Crystal record: TiPdNiGa (F-43m)

This crystal was derived from TiPdNiAl (F-43m) by replacing Al by Ga.

How was it computed?
r2SCAN: meta-GGA DFT (our DFT code), gave the structure
PBEsol: plane-wave DFT (our DFT code), relaxed for itself

Computing times, on virtual CPUs of a shared AMD EPYC server
Method | k-points | One run
r2SCAN (our DFT code) | 11×11×11 | 27 s on 1 CPU
PBEsol (our DFT code) | 11×11×11 | 19 s on 1 CPU
OFR2 (VASP) | 11×11×11 | not given
r2SCAN+rVV10 (our DFT code) | 11×11×11 | 16 s on 1 CPU
HSE06 (our DFT code) | 9×9×9 | 30 s on 4 CPUs
One run is the wall time to compute the 4-atom cell from scratch, at fixed geometry with those k-points, plus any analysis of its bands, orbitals and charges, which differs between methods.

The properties listed below are for a state with no moment on Ni. The plasma energy is the unscreened one, from the bands' slopes on the Fermi surface, which was sampled on a fine grid of its own, and not on the k-mesh. It is not the plasmon's energy, which is shifted by transitions between bands. Among metals that have been measured, Drude fits to optical data mostly come within 10% of such values for simple and noble metals. They are up to about 40% lower for transition metals and their compounds, and lower still for strongly correlated ones. The product ρλ of resistivity and mean free path follows from the Fermi surface alone, which was sampled on a fine grid of its own, and not on the k-mesh. It assumes one mean free path λ for all electrons, and gives neither ρ nor λ by itself. The smaller it is, the less resistivity a thin film's or wire's surfaces add. As a guide to real films it is rough: among metals that have been measured, fits to resistivity against thickness match it for some, and are larger for most, at times tenfold.

Where are the atoms?
Cubic, F-43m (No. 216), with a = 6.037 Å
Ga 4b (0, 0, 1/2)
Ti 4a (0, 0, 0)
Ni 4c (1/4, 1/4, 1/4)
Pd 4d (1/4, 1/4, 3/4)

What is known of its stability?
At 0 K, PBEsol finds an imaginary vibration in a supercell of 256 atoms, which may only come from too few k-points.

What does the calculation predict?
Formation energy (eV/atom): r2SCAN gives −0.575, PBEsol gives −0.594
Volume per atom (Å³): r2SCAN gives 13.75, PBEsol gives 13.56
Drude plasma energy (mean over directions), in eV: r2SCAN gives 3.94, PBEsol gives 3.78
Resistivity times mean free path, ρλ (mean over directions), in 10⁻¹⁶ Ω m²: r2SCAN gives 10.4, PBEsol gives 10.5

It has no band gap in r2SCAN, and the states at the Fermi level are mainly Ti d and Ni d. It has none in HSE06 either.